Relaxed structures: Hf2CSe

In Hf2CSe, every Se atom was replaced by S or Te. Each began in the structure of Hf2CSe, and the atoms and the lattice relaxed within its symmetry.

Hf2CSe (R-3m), relaxed in PBEsol (our DFT code):
{"group": "R-3m", "cell": {"a": 3.417, "c": 18.606}, "sites": [["C", "3a", 0, 0, 0], ["Hf", "6c", 0, 0, 0.2714], ["Se", "3b", 0, 0, 0.5]]}

Hf2CSe (R-3m), relaxed in r2SCAN-L (VASP):
{"group": "R-3m", "cell": {"a": 3.453, "c": 18.693}, "sites": [["C", "3a", 0, 0, 0], ["Hf", "6c", 0, 0, 0.272], ["Se", "3b", 0, 0, 0.5]]}

Hf2CS (R-3m), relaxed in PBEsol (our DFT code):
{"group": "R-3m", "cell": {"a": 3.374, "c": 17.86}, "sites": [["C", "3a", 0, 0, 0], ["Hf", "6c", 0, 0, 0.2678], ["S", "3b", 0, 0, 0.5]]}

Hf2CS (R-3m), relaxed in r2SCAN-L (VASP):
{"group": "R-3m", "cell": {"a": 3.403, "c": 17.973}, "sites": [["C", "3a", 0, 0, 0], ["Hf", "6c", 0, 0, 0.2685], ["S", "3b", 0, 0, 0.5]]}

Hf2CTe (R-3m), relaxed in PBEsol (our DFT code):
{"group": "R-3m", "cell": {"a": 3.485, "c": 19.762}, "sites": [["C", "3a", 0, 0, 0], ["Hf", "6c", 0, 0, 0.2762], ["Te", "3b", 0, 0, 0.5]]}

Hf2CTe (R-3m), relaxed in r2SCAN-L (VASP):
{"group": "R-3m", "cell": {"a": 3.532, "c": 19.786}, "sites": [["C", "3a", 0, 0, 0], ["Hf", "6c", 0, 0, 0.2765], ["Te", "3b", 0, 0, 0.5]]}

Hf2CS (R-3m), held on the lattice of Hf2CSe, relaxed in r2SCAN (our DFT code):
{"group": "R-3m", "cell": {"a": 3.453, "c": 18.688}, "sites": [["C", "3a", 0, 0, 0], ["Hf", "6c", 0, 0, 0.2699], ["S", "3b", 0, 0, 0.5]]}

Hf2CS (R-3m), held on the lattice of Hf2CSe, relaxed in PBEsol (our DFT code):
{"group": "R-3m", "cell": {"a": 3.417, "c": 18.607}, "sites": [["C", "3a", 0, 0, 0], ["Hf", "6c", 0, 0, 0.2693], ["S", "3b", 0, 0, 0.5]]}

Hf2CS (R-3m), held on the lattice of Hf2CSe, relaxed in r2SCAN-L (VASP):
{"group": "R-3m", "cell": {"a": 3.453, "c": 18.693}, "sites": [["C", "3a", 0, 0, 0], ["Hf", "6c", 0, 0, 0.27], ["S", "3b", 0, 0, 0.5]]}
